Relaxed structures: GaAlNP

In GaAlNP, one Al atom in 8 (3-fold site) was replaced by Ge, Sn or Pb. All runs used one cell of 32 atoms, in which the atoms and the lattice relaxed.

GaAlNP (P3m1), relaxed in r2SCAN+rVV10 (VASP):
{"group": "P3m1", "cell": {"a": 3.494, "c": 11.472}, "sites": [["Al", "1c", "2/3", "1/3", 0.5403], ["Al", "1c", "2/3", "1/3", 0.9605], ["Ga", "1a", 0, 0, 0.2515], ["Ga", "1a", 0, 0, 0.7515], ["N", "1a", 0, 0, 0.9208], ["N", "1c", "2/3", "1/3", 0.7054], ["P", "1a", 0, 0, 0.4536], ["P", "1c", "2/3", "1/3", 0.1664]]}

Ge substituting for Al (3-fold site) in GaAlNP (P3m1), 1 in 8, relaxed in PBEsol (VASP):
{"group": "P3m1", "cell": {"a": 7.046, "c": 11.46}, "sites": [["Al", "1a", 0, 0, 0.5388], ["Al", "3d", 0.0022, 0.5011, 0.9584], ["Al", "3d", 0.5001, 0.0001, 0.5409], ["Ga", "1c", "2/3", "1/3", 0.2522], ["Ga", "1c", "2/3", "1/3", 0.751], ["Ga", "3d", 0.1665, 0.3329, 0.7503], ["Ga", "3d", 0.1702, 0.3403, 0.2505], ["Ge", "1a", 0, 0, 0.9666], ["N", "1a", 0, 0, 0.7047], ["N", "1c", "2/3", "1/3", 0.9204], ["N", "3d", 0.1743, 0.3485, 0.9203], ["N", "3d", 0.5005, 0.001, 0.7067], ["P", "1a", 0, 0, 0.1741], ["P", "1c", "2/3", "1/3", 0.4543], ["P", "3d", 0.1672, 0.3344, 0.4534], ["P", "3d", 0.5014, 0.0028, 0.1654]]}

Sn substituting for Al (3-fold site) in GaAlNP (P3m1), 1 in 8, relaxed in PBEsol (VASP):
{"group": "P3m1", "cell": {"a": 7.083, "c": 11.502}, "sites": [["Al", "1a", 0, 0, 0.5393], ["Al", "3d", 0.005, 0.5025, 0.9564], ["Al", "3d", 0.5011, 0.0022, 0.5409], ["Ga", "1c", "2/3", "1/3", 0.2504], ["Ga", "1c", "2/3", "1/3", 0.7508], ["Ga", "3d", 0.1682, 0.3364, 0.7474], ["Ga", "3d", 0.1731, 0.3463, 0.2533], ["N", "1a", 0, 0, 0.7055], ["N", "1c", "2/3", "1/3", 0.92], ["N", "3d", 0.18, 0.3601, 0.917], ["N", "3d", 0.5013, 0.0026, 0.7058], ["P", "1a", 0, 0, 0.1893], ["P", "1c", "2/3", "1/3", 0.4525], ["P", "3d", 0.1678, 0.3356, 0.4557], ["P", "3d", 0.5012, 0.0025, 0.1644], ["Sn", "1a", 0, 0, 0.9695]]}

Pb substituting for Al (3-fold site) in GaAlNP (P3m1), 1 in 8, spin-polarized, relaxed in PBEsol (VASP):
{"group": "P3m1", "cell": {"a": 7.093, "c": 11.591}, "sites": [["Al", "1a", 0, 0, 0.5395], ["Al", "3d", 0.0103, 0.5051, 0.9542], ["Al", "3d", 0.5021, 0.0042, 0.5411], ["Ga", "1c", "2/3", "1/3", 0.2486], ["Ga", "1c", "2/3", "1/3", 0.7518], ["Ga", "3d", 0.1688, 0.3376, 0.7477], ["Ga", "3d", 0.1749, 0.3497, 0.256], ["N", "1a", 0, 0, 0.7042], ["N", "1c", "2/3", "1/3", 0.9195], ["N", "3d", 0.1879, 0.3758, 0.9134], ["N", "3d", 0.5025, 0.005, 0.704], ["P", "1a", 0, 0, 0.2017], ["P", "1c", "2/3", "1/3", 0.4497], ["P", "3d", 0.1685, 0.3369, 0.4569], ["P", "3d", 0.5007, 0.0013, 0.1634], ["Pb", "1a", 0, 0, 0.9747]]}

Pb substituting for Al (3-fold site) in GaAlNP (P3m1), 1 in 8, spin-polarized, relaxed in r2SCAN+rVV10 (VASP):
{"group": "P3m1", "cell": {"a": 7.092, "c": 11.58}, "sites": [["Al", "1a", 0, 0, 0.5393], ["Al", "3d", 0.0115, 0.5058, 0.9555], ["Al", "3d", 0.502, 0.0039, 0.5401], ["Ga", "1c", "2/3", "1/3", 0.2488], ["Ga", "1c", "2/3", "1/3", 0.7517], ["Ga", "3d", 0.1694, 0.3387, 0.7478], ["Ga", "3d", 0.1744, 0.3488, 0.2562], ["N", "1a", 0, 0, 0.7036], ["N", "1c", "2/3", "1/3", 0.9195], ["N", "3d", 0.189, 0.3779, 0.9135], ["N", "3d", 0.5023, 0.0046, 0.7025], ["P", "1a", 0, 0, 0.2012], ["P", "1c", "2/3", "1/3", 0.4503], ["P", "3d", 0.1683, 0.3365, 0.4574], ["P", "3d", 0.5005, 0.001, 0.1642], ["Pb", "1a", 0, 0, 0.9742]]}
